Relaxed structures: Pb3S2Se

In Pb3S2Se, every Pb atom was replaced by Ge or Sn. Each began in the structure of Pb3S2Se, and the atoms and the lattice relaxed within its symmetry.

Sn3S2Se (P-3m1), unstable to distortion according to a learned potential, relaxed in PBEsol (Quantum ESPRESSO):
{"group": "P-3m1", "cell": {"a": 4.103, "c": 20.093}, "sites": [["S", "2c", 0, 0, 0.2569], ["S", "2d", "1/3", "2/3", 0.4189], ["Se", "2d", "1/3", "2/3", 0.9119], ["Sn", "1a", 0, 0, 0], ["Sn", "1b", 0, 0, 0.5], ["Sn", "2d", "1/3", "2/3", 0.1759], ["Sn", "2d", "1/3", "2/3", 0.6623]]}

Sn3S2Se (P-3m1), held on the lattice of Pb3S2Se, relaxed in PBEsol (Quantum ESPRESSO):
{"group": "P-3m1", "cell": {"a": 4.215, "c": 20.669}, "sites": [["S", "2c", 0, 0, 0.2564], ["S", "2d", "1/3", "2/3", 0.4187], ["Se", "2d", "1/3", "2/3", 0.9123], ["Sn", "1a", 0, 0, 0], ["Sn", "1b", 0, 0, 0.5], ["Sn", "2d", "1/3", "2/3", 0.1753], ["Sn", "2d", "1/3", "2/3", 0.6625]]}
